Computed properties of Cd3ZnTeSe3 (Cm)

This crystal was built from Cd3ZnTe4 (I-42m) by replacing 75% of the Te by Se in an ordered pattern.

Method
The geometry is from PBEsol (GPAW, 550 eV cutoff) under symmetry constraints. Single-point runs followed with the hybrid HSE06 (VASP). Values from the machine-learned potential PET-OMat-S follow a separate relaxation.

Computing times, on virtual CPUs of a shared Intel Xeon server
Method | k-points | One run
PBEsol (GPAW) | 5×5×5 | 6.6 min on 2 CPUs
HSE06 (VASP) | 3×3×3 | not given
PET-OMat-S | n/a | under 1 s on 1 CPU
One run is the wall time to compute the 8-atom cell from scratch, at fixed geometry with those k-points, plus any analysis of its bands, orbitals and charges, which differs between methods.

Spin-orbit coupling is left out of the properties listed below, though the crystal holds Te.

Structure
The crystal is monoclinic (Cm). Its primitive cell in JSON:
{"lattice_angstrom": [[-3.0266, 3.0266, 6.0321], [3.0544, -3.0544, 6.0598], [3.0139, 3.0416, -6.0459]], "species": ["Zn", "Cd", "Cd", "Cd", "Se", "Se", "Se", "Te"], "fractional": [[0.4938, 0.5163, 0.0], [0.0133, 0.9928, 0.0], [0.2365, 0.7335, 0.4792], [0.7573, 0.2543, 0.5208], [0.1438, 0.6188, 0.0], [0.3821, 0.3827, 0.5255], [0.8566, 0.8572, 0.4745], [0.6167, 0.1443, 0.0]]}

Properties
Band gap (eV): PBEsol gives 0.59, HSE06 gives 1.66
Formation energy (eV/atom): PBEsol gives −0.528, PET-OMat-S gives −0.589
Volume per atom (Å³): PBEsol gives 27.83, PET-OMat-S gives 29.71
Bulk modulus (GPa): PBEsol gives 52, PET-OMat-S gives 44

In PBEsol the gap is direct; the valence edge is mainly Se p and Te p; the conduction edge is mainly Cd s and Se s.

Stability
At 0 K, PBEsol finds no imaginary vibration at the zone centre. Its PBEsol energy of mixing from Cd3ZnTe4 and Cd3ZnSe4 in the I-42m structure is +8 meV/atom.